Relaxed structures: LaAlO3

A uniaxial stress strained LaAlO3 along [001]. Positive strain is tensile. Indices refer to the conventional cell of the ordered crystal (Pm-3m). The atoms and the rest of the lattice relaxed, so that the only stress is the imposed one.

LaAlO3 (Pm-3m), -1% uniaxial strain along [001], relaxed in PBEsol (Quantum ESPRESSO):
{"group": "P4/mmm", "cell": {"a": 3.777, "c": 3.73}, "sites": [["Al", "1d", 0.5, 0.5, 0.5], ["La", "1a", 0, 0, 0], ["O", "1c", 0.5, 0.5, 0], ["O", "2e", 0, 0.5, 0.5]]}

LaAlO3 (Pm-3m), -2% uniaxial strain along [001], relaxed in PBEsol (Quantum ESPRESSO):
{"group": "P4/mmm", "cell": {"a": 3.788, "c": 3.692}, "sites": [["Al", "1d", 0.5, 0.5, 0.5], ["La", "1a", 0, 0, 0], ["O", "1c", 0.5, 0.5, 0], ["O", "2e", 0, 0.5, 0.5]]}

LaAlO3 (Pm-3m), -3% uniaxial strain along [001], relaxed in PBEsol (Quantum ESPRESSO):
{"group": "P4/mmm", "cell": {"a": 3.799, "c": 3.654}, "sites": [["Al", "1d", 0.5, 0.5, 0.5], ["La", "1a", 0, 0, 0], ["O", "1c", 0.5, 0.5, 0], ["O", "2e", 0, 0.5, 0.5]]}

LaAlO3 (Pm-3m), -3% uniaxial strain along [001], other dimensions held, relaxed in PBEsol (Quantum ESPRESSO):
{"group": "P4/mmm", "cell": {"a": 3.767, "c": 3.654}, "sites": [["Al", "1d", 0.5, 0.5, 0.5], ["La", "1a", 0, 0, 0], ["O", "1c", 0.5, 0.5, 0], ["O", "2e", 0, 0.5, 0.5]]}
